Relaxed structures: Pt5Cu2Al7

In Pt5Cu2Al7, every Cu atom was replaced by Ti, Ru or Rh. Each began in the structure of Pt5Cu2Al7, and the atoms and the lattice relaxed within its symmetry.

Pt5Cu2Al7 (Cmmm), relaxed in BEEF-vdW (VASP):
{"group": "Cmmm", "cell": {"a": 4.166, "b": 29.195, "c": 3.332}, "sites": [["Al", "2c", 0, 0.5, 0.5], ["Al", "4j", 0, 0.073, 0.5], ["Al", "4j", 0, 0.2135, 0.5], ["Al", "4j", 0, 0.3569, 0.5], ["Cu", "4i", 0, 0.1434, 0], ["Pt", "2a", 0, 0, 0], ["Pt", "4i", 0, 0.2867, 0], ["Pt", "4i", 0, 0.4273, 0]]}

Pt5Ti2Al7 (Cmmm), relaxed in PBEsol (GPAW):
{"group": "Cmmm", "cell": {"a": 3.976, "b": 28.041, "c": 3.679}, "sites": [["Al", "2c", 0, 0.5, 0.5], ["Al", "4j", 0, 0.07, 0.5], ["Al", "4j", 0, 0.2151, 0.5], ["Al", "4j", 0, 0.3566, 0.5], ["Pt", "2a", 0, 0, 0], ["Pt", "4i", 0, 0.2867, 0], ["Pt", "4i", 0, 0.4281, 0], ["Ti", "4i", 0, 0.142, 0]]}

Pt5Ti2Al7 (Cmmm), relaxed in BEEF-vdW (VASP):
{"group": "Cmmm", "cell": {"a": 4.021, "b": 28.37, "c": 3.709}, "sites": [["Al", "2c", 0, 0.5, 0.5], ["Al", "4j", 0, 0.0702, 0.5], ["Al", "4j", 0, 0.2149, 0.5], ["Al", "4j", 0, 0.3565, 0.5], ["Pt", "2a", 0, 0, 0], ["Pt", "4i", 0, 0.2869, 0], ["Pt", "4i", 0, 0.4277, 0], ["Ti", "4i", 0, 0.142, 0]]}

Pt5Ru2Al7 (Cmmm), relaxed in PBEsol (GPAW):
{"group": "Cmmm", "cell": {"a": 4.075, "b": 28.594, "c": 3.345}, "sites": [["Al", "2c", 0, 0.5, 0.5], ["Al", "4j", 0, 0.0738, 0.5], ["Al", "4j", 0, 0.2125, 0.5], ["Al", "4j", 0, 0.3569, 0.5], ["Pt", "2a", 0, 0, 0], ["Pt", "4i", 0, 0.2847, 0], ["Pt", "4i", 0, 0.4295, 0], ["Ru", "4i", 0, 0.143, 0]]}

Pt5Ru2Al7 (Cmmm), relaxed in BEEF-vdW (VASP):
{"group": "Cmmm", "cell": {"a": 4.154, "b": 29.163, "c": 3.32}, "sites": [["Al", "2c", 0, 0.5, 0.5], ["Al", "4j", 0, 0.0738, 0.5], ["Al", "4j", 0, 0.2124, 0.5], ["Al", "4j", 0, 0.3567, 0.5], ["Pt", "2a", 0, 0, 0], ["Pt", "4i", 0, 0.2845, 0], ["Pt", "4i", 0, 0.4287, 0], ["Ru", "4i", 0, 0.1434, 0]]}

Pt5Rh2Al7 (Cmmm), relaxed in PBEsol (GPAW):
{"group": "Cmmm", "cell": {"a": 4.041, "b": 28.316, "c": 3.435}, "sites": [["Al", "2c", 0, 0.5, 0.5], ["Al", "4j", 0, 0.0733, 0.5], ["Al", "4j", 0, 0.213, 0.5], ["Al", "4j", 0, 0.3568, 0.5], ["Pt", "2a", 0, 0, 0], ["Pt", "4i", 0, 0.2852, 0], ["Pt", "4i", 0, 0.4286, 0], ["Rh", "4i", 0, 0.1432, 0]]}

Pt5Rh2Al7 (Cmmm), relaxed in BEEF-vdW (VASP):
{"group": "Cmmm", "cell": {"a": 4.11, "b": 28.772, "c": 3.432}, "sites": [["Al", "2c", 0, 0.5, 0.5], ["Al", "4j", 0, 0.0733, 0.5], ["Al", "4j", 0, 0.2128, 0.5], ["Al", "4j", 0, 0.3569, 0.5], ["Pt", "2a", 0, 0, 0], ["Pt", "4i", 0, 0.2851, 0], ["Pt", "4i", 0, 0.428, 0], ["Rh", "4i", 0, 0.1436, 0]]}

Pt5Ti2Al7 (Cmmm), held on the lattice of Pt5Cu2Al7, relaxed in r2SCAN (VASP):
{"group": "Cmmm", "cell": {"a": 4.112, "b": 28.797, "c": 3.307}, "sites": [["Al", "2c", 0, 0.5, 0.5], ["Al", "4j", 0, 0.0694, 0.5], ["Al", "4j", 0, 0.2144, 0.5], ["Al", "4j", 0, 0.3559, 0.5], ["Pt", "2a", 0, 0, 0], ["Pt", "4i", 0, 0.2851, 0], ["Pt", "4i", 0, 0.4277, 0], ["Ti", "4i", 0, 0.1416, 0]]}

Pt5Ti2Al7 (Cmmm), held on the lattice of Pt5Cu2Al7, relaxed in PBEsol (GPAW):
{"group": "Cmmm", "cell": {"a": 4.116, "b": 28.812, "c": 3.303}, "sites": [["Al", "2c", 0, 0.5, 0.5], ["Al", "4j", 0, 0.0697, 0.5], ["Al", "4j", 0, 0.2141, 0.5], ["Al", "4j", 0, 0.3561, 0.5], ["Pt", "2a", 0, 0, 0], ["Pt", "4i", 0, 0.2848, 0], ["Pt", "4i", 0, 0.4282, 0], ["Ti", "4i", 0, 0.1416, 0]]}

Pt5Ti2Al7 (Cmmm), held on the lattice of Pt5Cu2Al7, relaxed in BEEF-vdW (VASP):
{"group": "Cmmm", "cell": {"a": 4.166, "b": 29.194, "c": 3.333}, "sites": [["Al", "2c", 0, 0.5, 0.5], ["Al", "4j", 0, 0.0697, 0.5], ["Al", "4j", 0, 0.214, 0.5], ["Al", "4j", 0, 0.3559, 0.5], ["Pt", "2a", 0, 0, 0], ["Pt", "4i", 0, 0.2848, 0], ["Pt", "4i", 0, 0.4276, 0], ["Ti", "4i", 0, 0.1417, 0]]}
